Relaxed structures: Ta5VC6

In Ta5VC6, every Ta atom was replaced by Ti, Zr or Nb. Each began in the structure of Ta5VC6, and the atoms and the lattice relaxed within its symmetry.

Ta5VC6 (P-3m1), relaxed in r2SCAN+rVV10:
{"group": "P-3m1", "cell": {"a": 3.124, "c": 15.213}, "sites": [["C", "2c", 0, 0, 0.2556], ["C", "2d", "1/3", "2/3", 0.4237], ["C", "2d", "1/3", "2/3", 0.9151], ["Ta", "1a", 0, 0, 0], ["Ta", "2d", "1/3", "2/3", 0.1695], ["Ta", "2d", "1/3", "2/3", 0.6585], ["V", "1b", 0, 0, 0.5]]}

Ti5VC6 (P-3m1), relaxed in PBEsol:
{"group": "P-3m1", "cell": {"a": 3.014, "c": 14.765}, "sites": [["C", "2c", 0, 0, 0.2531], ["C", "2d", "1/3", "2/3", 0.4216], ["C", "2d", "1/3", "2/3", 0.9156], ["Ti", "1a", 0, 0, 0], ["Ti", "2d", "1/3", "2/3", 0.1682], ["Ti", "2d", "1/3", "2/3", 0.6634], ["V", "1b", 0, 0, 0.5]]}

Ti5VC6 (P-3m1), relaxed in r2SCAN+rVV10:
{"group": "P-3m1", "cell": {"a": 3.032, "c": 14.857}, "sites": [["C", "2c", 0, 0, 0.2531], ["C", "2d", "1/3", "2/3", 0.4216], ["C", "2d", "1/3", "2/3", 0.9156], ["Ti", "1a", 0, 0, 0], ["Ti", "2d", "1/3", "2/3", 0.1682], ["Ti", "2d", "1/3", "2/3", 0.6634], ["V", "1b", 0, 0, 0.5]]}

Zr5VC6 (P-3m1), relaxed in PBEsol:
{"group": "P-3m1", "cell": {"a": 3.247, "c": 15.811}, "sites": [["C", "2c", 0, 0, 0.258], ["C", "2d", "1/3", "2/3", 0.4297], ["C", "2d", "1/3", "2/3", 0.914], ["V", "1b", 0, 0, 0.5], ["Zr", "1a", 0, 0, 0], ["Zr", "2d", "1/3", "2/3", 0.1722], ["Zr", "2d", "1/3", "2/3", 0.6558]]}

Zr5VC6 (P-3m1), relaxed in r2SCAN+rVV10:
{"group": "P-3m1", "cell": {"a": 3.27, "c": 15.925}, "sites": [["C", "2c", 0, 0, 0.258], ["C", "2d", "1/3", "2/3", 0.4294], ["C", "2d", "1/3", "2/3", 0.914], ["V", "1b", 0, 0, 0.5], ["Zr", "1a", 0, 0, 0], ["Zr", "2d", "1/3", "2/3", 0.172], ["Zr", "2d", "1/3", "2/3", 0.6561]]}

Nb5VC6 (P-3m1), relaxed in PBEsol (doubtful: two programs disagree under PBEsol):
{"group": "P-3m1", "cell": {"a": 3.116, "c": 15.198}, "sites": [["C", "2c", 0, 0, 0.2559], ["C", "2d", "1/3", "2/3", 0.4256], ["C", "2d", "1/3", "2/3", 0.9149], ["Nb", "1a", 0, 0, 0], ["Nb", "2d", "1/3", "2/3", 0.1699], ["Nb", "2d", "1/3", "2/3", 0.6588], ["V", "1b", 0, 0, 0.5]]}

Nb5VC6 (P-3m1), relaxed in r2SCAN+rVV10:
{"group": "P-3m1", "cell": {"a": 3.133, "c": 15.286}, "sites": [["C", "2c", 0, 0, 0.2558], ["C", "2d", "1/3", "2/3", 0.4251], ["C", "2d", "1/3", "2/3", 0.9149], ["Nb", "1a", 0, 0, 0], ["Nb", "2d", "1/3", "2/3", 0.1697], ["Nb", "2d", "1/3", "2/3", 0.6588], ["V", "1b", 0, 0, 0.5]]}

Zr5VC6 (P-3m1), held on the lattice of Ta5VC6, relaxed in r2SCAN:
{"group": "P-3m1", "cell": {"a": 3.13, "c": 15.24}, "sites": [["C", "2c", 0, 0, 0.2584], ["C", "2d", "1/3", "2/3", 0.4305], ["C", "2d", "1/3", "2/3", 0.9138], ["V", "1b", 0, 0, 0.5], ["Zr", "1a", 0, 0, 0], ["Zr", "2d", "1/3", "2/3", 0.1724], ["Zr", "2d", "1/3", "2/3", 0.6553]]}

Zr5VC6 (P-3m1), held on the lattice of Ta5VC6, relaxed in PBEsol:
{"group": "P-3m1", "cell": {"a": 3.113, "c": 15.157}, "sites": [["C", "2c", 0, 0, 0.2584], ["C", "2d", "1/3", "2/3", 0.4308], ["C", "2d", "1/3", "2/3", 0.9138], ["V", "1b", 0, 0, 0.5], ["Zr", "1a", 0, 0, 0], ["Zr", "2d", "1/3", "2/3", 0.1726], ["Zr", "2d", "1/3", "2/3", 0.6551]]}

Zr5VC6 (P-3m1), held on the lattice of Ta5VC6, relaxed in r2SCAN+rVV10:
{"group": "P-3m1", "cell": {"a": 3.124, "c": 15.213}, "sites": [["C", "2c", 0, 0, 0.2584], ["C", "2d", "1/3", "2/3", 0.4306], ["C", "2d", "1/3", "2/3", 0.9138], ["V", "1b", 0, 0, 0.5], ["Zr", "1a", 0, 0, 0], ["Zr", "2d", "1/3", "2/3", 0.1725], ["Zr", "2d", "1/3", "2/3", 0.6553]]}
